Crystal record: BiFe3F12 (Im-3m)

The starting structure is that of Cu3SbF12 (Im-3m), with Cu replaced by Fe, and Sb replaced by Bi.

Method
VASP relaxed the atoms and the lattice in PBE+U, with PBE PAW potentials (F, Fe_pv, Bi), a 520 eV cutoff, Gaussian smearing of 0.05 eV, U = 5.3 eV on Fe d and 4×4×4 k-points along the computed cell's own vectors. r2SCAN was run once at that geometry, with no U, from the same starting spins. The spins are collinear and spin–orbit coupling is left out, so no moment has an orbital part. An atom's moment is the part within a sphere round it, so the atoms' moments needn't add up to the cell's. In a test, such moments on V to Ni lay typically 0.2 to 0.4 μB from measured ordered moments. In a test, a search of spin orders like the one below ended with antiparallel spins for three in four known antiferromagnets, and with parallel ones for seven in eight ferromagnets.

Computing times, on virtual CPUs of a shared Intel Xeon server
Method | k-points | Work | Runs | Total CPU time
PBE+U (VASP) | 4×4×4 | 1 cell of 16 atoms, relaxed | 5 | 50 min
r2SCAN (VASP) | 4×4×4 | 1 cell of 16 atoms, fixed geometry | 1 | 46 min
A total includes any relaxation, mostly from another method's geometry, and further runs for band edges, spin states, other properties or references, whose cells and meshes can differ.

A machine-learned potential finds that the relaxed structure, once disturbed, distorts and gains about 10 meV per atom or more. The PBE+U formation energy is against the pure elements, each relaxed by the same method but with no U on Fe. It includes the fitted corrections of Wang et al. (2021) that the Materials Project uses: −0.462 eV for each F and −2.256 eV for each Fe. In a test on known compounds, such values lay typically 0.05 eV per atom from measured enthalpies, and over 0.18 in one case of ten. It doesn't show whether the crystal is stable against other compounds.

Structure
The crystal is cubic (Im-3m). Its 16-atom cell in POSCAR format:
BiFe3F12
1.0
-4.0843 4.0843 4.0843
4.0843 -4.0843 4.0843
4.0843 4.0843 -4.0843
F Fe Bi
12 3 1
Direct
0.25 0.5 0.75
0.2707 0.2707 0
0 0.7293 0.7293
0 0.2707 0.2707
0.2707 0 0.2707
0.7293 0.7293 0
0.7293 0 0.7293
0.75 0.5 0.25
0.5 0.75 0.25
0.5 0.25 0.75
0.75 0.25 0.5
0.25 0.75 0.5
0.5 0.5 0
0 0.5 0.5
0.5 0 0.5
0 0 0

Spin moments in μB, in the same order of atoms:
PBE+U: 0.13 0.08 0.08 0.08 −0.07 0.08 −0.07 0.13 0.00 0.00 0.00 0.00 4.44 4.44 −4.42 0.02
r2SCAN: 0.16 0.10 0.10 0.10 −0.09 0.10 −0.09 0.16 0.00 0.00 0.00 0.00 4.30 4.30 −4.26 0.02

Results
Net spin moment of the 16-atom cell: PBE+U gives 5.00 μB, r2SCAN gives 5.00 μB
Formation energy: PBE+U gives −2.647 eV/atom
Volume: PBE+U gives 17.03 Å³ per atom

In PBE+U the state given has antiparallel spins that don't cancel, and a gap at the computed k-points. Its spins started with sizes of 5 μB on Fe. The crystal was first relaxed from a start with parallel spins, and one other pattern of signs was then tried at that geometry. That lay 50 meV per atom of Fe below the first state, so it was relaxed in its turn and is the one given. The first had parallel spins, with a net moment of 15.00 μB for this cell. An order that wasn't tried may lie lower. The relaxation kept the symmetry of the atoms and their starting spins. Any distortions of under 0.02 Å were then averaged out.